Relaxed structures: Sr2Au3Al6

In Sr2Au3Al6, one Sr atom in 6 was replaced by Ca or La. All runs used one cell of 33 atoms, in which the atoms and the lattice relaxed.

Sr2Au3Al6 (P31m), relaxed in r2SCAN:
{"group": "P31m", "cell": {"a": 7.977, "c": 4.26}, "sites": [["Al", "3c", 0, 0.19, 0.0002], ["Al", "3c", 0, 0.7012, 0.4999], ["Au", "3c", 0, 0.3688, 0.5001], ["Sr", "2b", "1/3", "2/3", 0.9997]]}

Sr2Au3Al6 (P31m), relaxed in PBEsol:
{"group": "P31m", "cell": {"a": 7.926, "c": 4.241}, "sites": [["Al", "3c", 0, 0.1911, 0.0001], ["Al", "3c", 0, 0.701, 0.5], ["Au", "3c", 0, 0.37, 0.5001], ["Sr", "2b", "1/3", "2/3", 0.9998]]}

Sr2Au3Al6 (P31m), relaxed in HSE12s:
{"group": "P31m", "cell": {"a": 8.006, "c": 4.255}, "sites": [["Al", "3c", 0, 0.1893, 0.0002], ["Al", "3c", 0, 0.701, 0.4998], ["Au", "3c", 0, 0.3686, 0.5002], ["Sr", "2b", "1/3", "2/3", 0.9996]]}

Sr2Au3Al6 (P31m), relaxed in HSE06:
{"group": "P31m", "cell": {"a": 8.003, "c": 4.257}, "sites": [["Al", "3c", 0, 0.1895, 0.0003], ["Al", "3c", 0, 0.7006, 0.4997], ["Au", "3c", 0, 0.3684, 0.5003], ["Sr", "2b", "1/3", "2/3", 0.9995]]}

Ca substituting for Sr in Sr2Au3Al6 (P31m), 1 in 6, relaxed in r2SCAN:
{"group": "R3", "cell": {"a": 13.777, "c": 12.734}, "sites": [["Al", "9b", 0.0986, 0.5669, 0.1671], ["Al", "9b", 0.0993, 0.5668, 0.5015], ["Al", "9b", 0.0996, 0.8664, 0.1646], ["Al", "9b", 0.1265, 0.7292, 0.3342], ["Al", "9b", 0.1272, 0.7281, 0.6666], ["Al", "9b", 0.1274, 0.7297, 0.9994], ["Au", "9b", 0.2077, 0.0862, 0.1651], ["Au", "9b", 0.2078, 0.086, 0.8347], ["Au", "9b", 0.21, 0.4561, 0.167], ["Ca", "3a", 0, 0, 0.9997], ["Sr", "3a", 0, 0, 0.3332], ["Sr", "3a", 0, 0, 0.6669], ["Sr", "9b", 0.0003, 0.3334, 0.3332]]}

Ca substituting for Sr in Sr2Au3Al6 (P31m), 1 in 6, relaxed in PBEsol:
{"group": "R3", "cell": {"a": 13.694, "c": 12.678}, "sites": [["Al", "9b", 0.0987, 0.5668, 0.1672], ["Al", "9b", 0.099, 0.5666, 0.5012], ["Al", "9b", 0.0998, 0.8663, 0.1649], ["Al", "9b", 0.1273, 0.7297, 0.3342], ["Al", "9b", 0.1277, 0.7285, 0.6665], ["Al", "9b", 0.1281, 0.7299, 0.9994], ["Au", "9b", 0.2073, 0.0855, 0.1651], ["Au", "9b", 0.2074, 0.0853, 0.8346], ["Au", "9b", 0.2097, 0.4566, 0.167], ["Ca", "3a", 0, 0, 0.9997], ["Sr", "3a", 0, 0, 0.3332], ["Sr", "3a", 0, 0, 0.6669], ["Sr", "9b", 0, 0.3334, 0.9999]]}

Ca substituting for Sr in Sr2Au3Al6 (P31m), 1 in 6, relaxed in HSE12s:
{"group": "R3", "cell": {"a": 13.829, "c": 12.719}, "sites": [["Al", "9b", 0.0988, 0.5668, 0.1673], ["Al", "9b", 0.0992, 0.5667, 0.5011], ["Al", "9b", 0.0999, 0.8665, 0.1647], ["Al", "9b", 0.1263, 0.7292, 0.3343], ["Al", "9b", 0.1264, 0.728, 0.6665], ["Al", "9b", 0.1268, 0.7292, 0.9994], ["Au", "9b", 0.2075, 0.0864, 0.165], ["Au", "9b", 0.2078, 0.0859, 0.8348], ["Au", "9b", 0.2101, 0.4561, 0.167], ["Ca", "3a", 0, 0, 0.9996], ["Sr", "3a", 0, 0, 0.3332], ["Sr", "3a", 0, 0, 0.6669], ["Sr", "9b", 0, 0.3332, 0.3332]]}

Ca substituting for Sr in Sr2Au3Al6 (P31m), 1 in 6, relaxed in HSE06:
{"group": "R3", "cell": {"a": 13.823, "c": 12.725}, "sites": [["Al", "9b", 0.0989, 0.5667, 0.5006], ["Al", "9b", 0.0993, 0.5666, 0.8345], ["Al", "9b", 0.1, 0.8668, 0.498], ["Al", "9b", 0.1264, 0.7293, 0.6677], ["Al", "9b", 0.1265, 0.7281, 0.9998], ["Al", "9b", 0.1269, 0.7293, 0.3327], ["Au", "9b", 0.2076, 0.0865, 0.4984], ["Au", "9b", 0.2079, 0.0861, 0.1682], ["Au", "9b", 0.2102, 0.456, 0.5004], ["Ca", "3a", 0, 0, 0.3329], ["Sr", "3a", 0, 0, 0.0002], ["Sr", "3a", 0, 0, 0.6665], ["Sr", "9b", 0, 0.3332, 0.6665]]}

La substituting for Sr in Sr2Au3Al6 (P31m), 1 in 6, relaxed in r2SCAN:
{"group": "R3", "cell": {"a": 13.807, "c": 12.774}, "sites": [["Al", "9b", 0.0987, 0.5668, 0.4991], ["Al", "9b", 0.0995, 0.566, 0.8359], ["Al", "9b", 0.0997, 0.8668, 0.4985], ["Al", "9b", 0.1257, 0.7299, 0.6668], ["Al", "9b", 0.1262, 0.7282, 0.0004], ["Al", "9b", 0.1278, 0.7305, 0.3326], ["Au", "9b", 0.2094, 0.0883, 0.1674], ["Au", "9b", 0.2101, 0.0876, 0.4992], ["Au", "9b", 0.2102, 0.4558, 0.5], ["La", "3a", 0, 0, 0.3338], ["Sr", "3a", 0, 0, 0.6675], ["Sr", "3a", 0, 0, 0.999], ["Sr", "9b", 0.0013, 0.3343, 0.6667]]}

La substituting for Sr in Sr2Au3Al6 (P31m), 1 in 6, relaxed in PBEsol:
{"group": "R3", "cell": {"a": 13.716, "c": 12.717}, "sites": [["Al", "9b", 0.0988, 0.5667, 0.1659], ["Al", "9b", 0.0997, 0.5659, 0.5027], ["Al", "9b", 0.0998, 0.867, 0.1648], ["Al", "9b", 0.1265, 0.7302, 0.3335], ["Al", "9b", 0.1269, 0.7286, 0.6671], ["Al", "9b", 0.1286, 0.7308, 0.9993], ["Au", "9b", 0.2088, 0.0875, 0.8341], ["Au", "9b", 0.2096, 0.0868, 0.1657], ["Au", "9b", 0.2098, 0.4562, 0.1667], ["La", "3a", 0, 0, 0.0005], ["Sr", "3a", 0, 0, 0.3341], ["Sr", "3a", 0, 0, 0.6657], ["Sr", "9b", 0.0013, 0.3343, 0.3334]]}

La substituting for Sr in Sr2Au3Al6 (P31m), 1 in 6, relaxed in HSE12s:
{"group": "R3", "cell": {"a": 13.854, "c": 12.754}, "sites": [["Al", "9b", 0.0988, 0.5666, 0.1657], ["Al", "9b", 0.0998, 0.8674, 0.1647], ["Al", "9b", 0.0999, 0.5657, 0.5031], ["Al", "9b", 0.125, 0.7296, "1/3"], ["Al", "9b", 0.1258, 0.7278, 0.6672], ["Al", "9b", 0.1274, 0.7304, 0.9993], ["Au", "9b", 0.2096, 0.0889, 0.834], ["Au", "9b", 0.2103, 0.4556, 0.1667], ["Au", "9b", 0.2106, 0.088, 0.1659], ["La", "3a", 0, 0, 0.0006], ["Sr", "3a", 0, 0, 0.334], ["Sr", "3a", 0, 0, 0.6657], ["Sr", "9b", 0.0015, 0.3344, 0.3334]]}

La substituting for Sr in Sr2Au3Al6 (P31m), 1 in 6, relaxed in HSE06:
{"group": "R3", "cell": {"a": 13.849, "c": 12.756}, "sites": [["Al", "9b", 0.0989, 0.5665, 0.1657], ["Al", "9b", 0.0999, 0.8676, 0.1647], ["Al", "9b", 0.1, 0.5655, 0.5031], ["Al", "9b", 0.1251, 0.7297, 0.3334], ["Al", "9b", 0.1258, 0.7278, 0.6672], ["Al", "9b", 0.1275, 0.7304, 0.9992], ["Au", "9b", 0.2095, 0.089, 0.8341], ["Au", "9b", 0.2103, 0.4556, 0.1667], ["Au", "9b", 0.2105, 0.088, 0.1658], ["La", "3a", 0, 0, 0.0006], ["Sr", "3a", 0, 0, 0.334], ["Sr", "3a", 0, 0, 0.6657], ["Sr", "9b", 0.0015, 0.3344, 0.3334]]}
